RePtFe2 (C2/m)

This crystal was modelled from MnFe (Pmma) by replacing Mn by Re, then replacing 50% of the Re by Pt in an ordered pattern.

PBEsol: plane-wave DFT (our DFT code), gave the structure
HSE06: hybrid DFT (our DFT code), at the PBEsol geometry
PET-OMat-S: machine-learned potential, relaxed for itself

Computing times, on virtual CPUs of a shared AMD EPYC server
Method | k-points | One run
PBEsol (our DFT code) | 9×9×9 | 2 min on 2 CPUs
r2SCAN (VASP) | 9×9×9 | not given
MS-PBEl (VASP) | 9×9×9 | not given
HSE06 (our DFT code) | 7×7×7 | 2.2 min on 12 CPUs
PET-OMat-S | n/a | under 1 s on 1 CPU
PBEsol+DMFT (w2dynamics) | 8×8×8 | not given
One run is the wall time to compute the 8-atom cell from scratch, at fixed geometry with those k-points, plus any analysis of its bands, orbitals and charges, which differs between methods. DMFT's k-points and times are for primitive cells, which can have fewer atoms, and one run covers its bands and all the iterations of its loop.

HSE06 tends to make a metal's bands too wide and its moments too large, so a GGA is often nearer to measurement. Bulk RePtFe2 was computed with parallel spins. At its relaxed geometry under PBEsol, the lower of two antiparallel starts ends about 20 meV per magnetic atom lower, so the moment, gap and stability given are not the ground state's.

The crystal is monoclinic (C2/m). Its primitive cell in fractional coordinates:
a, b, c = 4.943, 4.943, 5.211 Å; α, β, γ = 105.42°, 106.47°, 114.88°
Re 0.5263 0.2869 0.8132
Re 0.4737 0.7131 0.1868
Pt 0.0422 0.7805 0.8227
Pt 0.9578 0.2195 0.1773
Fe 0.5393 0.2829 0.3412
Fe 0.0583 0.8019 0.3412
Fe 0.9417 0.1981 0.6588
Fe 0.4607 0.7171 0.6588

At 0 K, PET-OMat-S finds no imaginary vibration in a supercell of 64 atoms. Its PBEsol energy of mixing from ReFe and PtFe in the Pmma structure is +85 meV/atom.

Property | Method and value
Formation energy (eV/atom) | PBEsol gives −0.039, PET-OMat-S gives −0.005
Spin moment per atom (μB) | PBEsol gives 0.40, HSE06 gives 1.41
Volume per atom (Å³) | PBEsol gives 12.41, PET-OMat-S gives 12.81
Bulk modulus (GPa) | PET-OMat-S gives 162

It has no band gap in PBEsol, and the states at the Fermi level are mainly Fe d. It has none in HSE06 either. The hybrid HISS in our DFT code has no result, as its electronic state failed the program's own checks. Dynamical mean-field theory (PBEsol+DMFT in w2dynamics; U = 6.6 eV and J = 0.82 eV on Fe d) describes the paramagnet at 600 K. Such results depend on U and J. The paramagnet is a Fermi liquid. It has a mass enhancement of 1.6 and no large unscreened d moment.